Relaxed structures: Sr2ZrTiO6

A uniaxial stress strained Sr2ZrTiO6 along [001]. Positive strain is tensile. The atoms and the rest of the lattice relaxed, so that the only stress is the imposed one.

Sr2ZrTiO6 (Fm-3m), -1% uniaxial strain along [001], relaxed in r2SCAN (VASP):
{"group": "I4/mmm", "cell": {"a": 5.71, "c": 7.978}, "sites": [["O", "4e", 0, 0, 0.2424], ["O", "8h", 0.2429, 0.2429, 0], ["Sr", "4d", 0, 0.5, 0.25], ["Ti", "2a", 0, 0, 0], ["Zr", "2b", 0, 0, 0.5]]}

Sr2ZrTiO6 (Fm-3m), -1% uniaxial strain along [001], relaxed in PBE (GPAW):
{"group": "I4/mmm", "cell": {"a": 5.742, "c": 8.021}, "sites": [["O", "4e", 0, 0, 0.243], ["O", "8h", 0.2435, 0.2435, 0], ["Sr", "4d", 0, 0.5, 0.25], ["Ti", "2a", 0, 0, 0], ["Zr", "2b", 0, 0, 0.5]]}

Sr2ZrTiO6 (Fm-3m), -2% uniaxial strain along [001], relaxed in r2SCAN (VASP):
{"group": "I4/mmm", "cell": {"a": 5.723, "c": 7.897}, "sites": [["O", "4e", 0, 0, 0.2421], ["O", "8h", 0.243, 0.243, 0], ["Sr", "4d", 0, 0.5, 0.25], ["Ti", "2a", 0, 0, 0], ["Zr", "2b", 0, 0, 0.5]]}

Sr2ZrTiO6 (Fm-3m), -2% uniaxial strain along [001], relaxed in PBE (GPAW):
{"group": "I4/mmm", "cell": {"a": 5.755, "c": 7.94}, "sites": [["O", "4e", 0, 0, 0.2426], ["O", "8h", 0.2437, 0.2437, 0], ["Sr", "4d", 0, 0.5, 0.25], ["Ti", "2a", 0, 0, 0], ["Zr", "2b", 0, 0, 0.5]]}

Sr2ZrTiO6 (Fm-3m), -3% uniaxial strain along [001], relaxed in r2SCAN (VASP):
{"group": "I4/mmm", "cell": {"a": 5.736, "c": 7.816}, "sites": [["O", "4e", 0, 0, 0.2418], ["O", "8h", 0.2432, 0.2432, 0], ["Sr", "4d", 0, 0.5, 0.25], ["Ti", "2a", 0, 0, 0], ["Zr", "2b", 0, 0, 0.5]]}

Sr2ZrTiO6 (Fm-3m), -3% uniaxial strain along [001], relaxed in PBE (GPAW):
{"group": "I4/mmm", "cell": {"a": 5.768, "c": 7.859}, "sites": [["O", "4e", 0, 0, 0.2423], ["O", "8h", 0.2439, 0.2439, 0], ["Sr", "4d", 0, 0.5, 0.25], ["Ti", "2a", 0, 0, 0], ["Zr", "2b", 0, 0, 0.5]]}

Sr2ZrTiO6 (Fm-3m), -3% uniaxial strain along [001], other dimensions held, relaxed in r2SCAN (VASP):
{"group": "I4/mmm", "cell": {"a": 5.698, "c": 7.816}, "sites": [["O", "4e", 0, 0, 0.2419], ["O", "8h", 0.2431, 0.2431, 0], ["Sr", "4d", 0, 0.5, 0.25], ["Ti", "2a", 0, 0, 0], ["Zr", "2b", 0, 0, 0.5]]}

Sr2ZrTiO6 (Fm-3m), -3% uniaxial strain along [001], other dimensions held, relaxed in PBE (GPAW):
{"group": "I4/mmm", "cell": {"a": 5.729, "c": 7.859}, "sites": [["O", "4e", 0, 0, 0.2425], ["O", "8h", 0.2437, 0.2437, 0], ["Sr", "4d", 0, 0.5, 0.25], ["Ti", "2a", 0, 0, 0], ["Zr", "2b", 0, 0, 0.5]]}
